Relaxed structures: PbZnS2

One point defect at a time was put into PbZnS2: Pb vacancy (4-fold site); Pb vacancy (3-fold site). The perfect cell has 32 atoms. Its lattice was held, and the atoms relaxed.

PbZnS2 (P3m1), relaxed in r2SCAN+D3(BJ):
{"group": "P3m1", "cell": {"a": 3.862, "c": 15.214}, "sites": [["Pb", "1a", 0, 0, 0.5633], ["Pb", "1c", "2/3", "1/3", 0.9307], ["S", "1b", "1/3", "2/3", 0.1366], ["S", "1b", "1/3", "2/3", 0.8331], ["S", "1c", "2/3", "1/3", 0.3408], ["S", "1c", "2/3", "1/3", 0.6562], ["Zn", "1a", 0, 0, 0.37], ["Zn", "1c", "2/3", "1/3", 0.1694]]}

PbZnS2 (P3m1), relaxed in rVV10:
{"group": "P3m1", "cell": {"a": 3.929, "c": 15.272}, "sites": [["Pb", "1a", 0, 0, 0.5677], ["Pb", "1b", "1/3", "2/3", 0.9297], ["S", "1b", "1/3", "2/3", 0.3396], ["S", "1b", "1/3", "2/3", 0.662], ["S", "1c", "2/3", "1/3", 0.1309], ["S", "1c", "2/3", "1/3", 0.8308], ["Zn", "1a", 0, 0, 0.3721], ["Zn", "1b", "1/3", "2/3", 0.1672]]}

PbZnS2 (P3m1), relaxed in r2SCAN+rVV10:
{"group": "P3m1", "cell": {"a": 3.863, "c": 15.199}, "sites": [["Pb", "1a", 0, 0, 0.4363], ["Pb", "1c", "2/3", "1/3", 0.0693], ["S", "1b", "1/3", "2/3", 0.1673], ["S", "1b", "1/3", "2/3", 0.8642], ["S", "1c", "2/3", "1/3", 0.343], ["S", "1c", "2/3", "1/3", 0.6595], ["Zn", "1a", 0, 0, 0.6297], ["Zn", "1c", "2/3", "1/3", 0.8307]]}

A neutral Pb vacancy (4-fold site) in PbZnS2 (P3m1), 32-atom cell, spin-polarized, relaxed in r2SCAN+D3(BJ):
{"group": "P3m1", "cell": {"a": 7.725, "c": 15.214}, "sites": [["Pb", "1a", 0, 0, 0.0644], ["Pb", "3d", 0.3408, 0.1704, 0.4347], ["Pb", "3d", 0.5018, 0.0035, 0.0669], ["S", "1a", 0, 0, 0.3472], ["S", "1a", 0, 0, 0.6638], ["S", "1c", "2/3", "1/3", 0.1673], ["S", "1c", "2/3", "1/3", 0.8702], ["S", "3d", 0.011, 0.5055, 0.354], ["S", "3d", 0.1667, 0.3333, 0.1618], ["S", "3d", 0.167, 0.3341, 0.8683], ["S", "3d", 0.5018, 0.0037, 0.6616], ["Zn", "1a", 0, 0, 0.8268], ["Zn", "1b", "1/3", "2/3", 0.647], ["Zn", "3d", 0.3286, 0.1643, 0.6195], ["Zn", "3d", 0.5011, 0.0022, 0.8269]]}

A neutral Pb vacancy (4-fold site) in PbZnS2 (P3m1), 32-atom cell, spin-polarized, relaxed in rVV10:
{"group": "P3m1", "cell": {"a": 7.857, "c": 15.272}, "sites": [["Pb", "1c", "2/3", "1/3", 0.068], ["Pb", "3d", 0.0063, 0.5032, 0.4298], ["Pb", "3d", 0.1686, 0.3371, 0.0699], ["S", "1b", "1/3", "2/3", 0.1717], ["S", "1b", "1/3", "2/3", 0.8725], ["S", "1c", "2/3", "1/3", 0.3402], ["S", "1c", "2/3", "1/3", 0.6635], ["S", "3d", 0.1596, 0.3192, 0.348], ["S", "3d", 0.1681, 0.3363, 0.6606], ["S", "3d", 0.3326, 0.1663, 0.8717], ["S", "3d", 0.3328, 0.1664, 0.1662], ["Zn", "1a", 0, 0, 0.6418], ["Zn", "1c", "2/3", "1/3", 0.8295], ["Zn", "3d", 0.1675, 0.3349, 0.8292], ["Zn", "3d", 0.5024, 0.0049, 0.6181]]}

A neutral Pb vacancy (4-fold site) in PbZnS2 (P3m1), 32-atom cell, spin-polarized, relaxed in r2SCAN+rVV10:
{"group": "P3m1", "cell": {"a": 7.727, "c": 15.199}, "sites": [["Pb", "1a", 0, 0, 0.0648], ["Pb", "3d", 0.3405, 0.1703, 0.4343], ["Pb", "3d", 0.5016, 0.0032, 0.067], ["S", "1a", 0, 0, 0.3463], ["S", "1a", 0, 0, 0.6639], ["S", "1c", "2/3", "1/3", 0.1672], ["S", "1c", "2/3", "1/3", 0.8709], ["S", "3d", 0.0106, 0.5053, 0.3529], ["S", "3d", 0.1666, 0.3333, 0.1624], ["S", "3d", 0.167, 0.3341, 0.8689], ["S", "3d", 0.5019, 0.0038, 0.6617], ["Zn", "1a", 0, 0, 0.8271], ["Zn", "1b", "1/3", "2/3", 0.6468], ["Zn", "3d", 0.3285, 0.1643, 0.6193], ["Zn", "3d", 0.5011, 0.0022, 0.8271]]}

A neutral Pb vacancy (3-fold site) in PbZnS2 (P3m1), 32-atom cell, spin-polarized, relaxed in r2SCAN+D3(BJ):
{"group": "P3m1", "cell": {"a": 7.725, "c": 15.214}, "sites": [["Pb", "1b", "1/3", "2/3", 0.4349], ["Pb", "3d", 0.001, 0.5005, 0.0721], ["Pb", "3d", 0.3319, 0.166, 0.4342], ["S", "1a", 0, 0, 0.3393], ["S", "1a", 0, 0, 0.6603], ["S", "1c", "2/3", "1/3", 0.1683], ["S", "1c", "2/3", "1/3", 0.8637], ["S", "3d", 0.0009, 0.5004, 0.3411], ["S", "3d", 0.1646, 0.3292, 0.163], ["S", "3d", 0.1675, 0.3351, 0.8655], ["S", "3d", 0.5, 0.0001, 0.6586], ["Zn", "1a", 0, 0, 0.8405], ["Zn", "1b", "1/3", "2/3", 0.6304], ["Zn", "3d", 0.0003, 0.5001, 0.832], ["Zn", "3d", 0.332, 0.166, 0.631]]}

A neutral Pb vacancy (3-fold site) in PbZnS2 (P3m1), 32-atom cell, spin-polarized, relaxed in rVV10:
{"group": "P3m1", "cell": {"a": 7.857, "c": 15.272}, "sites": [["Pb", "1b", "1/3", "2/3", 0.4308], ["Pb", "3d", 0.0016, 0.5008, 0.0729], ["Pb", "3d", 0.3311, 0.1656, 0.4294], ["S", "1a", 0, 0, 0.3321], ["S", "1a", 0, 0, 0.6624], ["S", "1c", "2/3", "1/3", 0.1698], ["S", "1c", "2/3", "1/3", 0.8699], ["S", "3d", 0.0012, 0.5006, 0.3352], ["S", "3d", 0.1625, 0.3251, 0.1654], ["S", "3d", 0.1679, 0.3359, 0.8715], ["S", "3d", 0.5002, 0.0004, 0.6598], ["Zn", "1a", 0, 0, 0.8453], ["Zn", "1b", "1/3", "2/3", 0.6287], ["Zn", "3d", 0.0001, 0.5001, 0.8343], ["Zn", "3d", 0.3313, 0.1656, 0.6284]]}

A neutral Pb vacancy (3-fold site) in PbZnS2 (P3m1), 32-atom cell, spin-polarized, relaxed in r2SCAN+rVV10:
{"group": "P3m1", "cell": {"a": 7.727, "c": 15.199}, "sites": [["Pb", "1b", "1/3", "2/3", 0.4343], ["Pb", "3d", 0.0009, 0.5005, 0.0716], ["Pb", "3d", 0.3321, 0.166, 0.4338], ["S", "1a", 0, 0, 0.3387], ["S", "1a", 0, 0, 0.6608], ["S", "1c", "2/3", "1/3", 0.1682], ["S", "1c", "2/3", "1/3", 0.8647], ["S", "3d", 0.0008, 0.5004, 0.3403], ["S", "3d", 0.1649, 0.3297, 0.1631], ["S", "3d", 0.1676, 0.3352, 0.8665], ["S", "3d", 0.5, 0.0001, 0.659], ["Zn", "1a", 0, 0, 0.8408], ["Zn", "1b", "1/3", "2/3", 0.6299], ["Zn", "3d", 0.0003, 0.5001, 0.8322], ["Zn", "3d", 0.3321, 0.166, 0.6308]]}
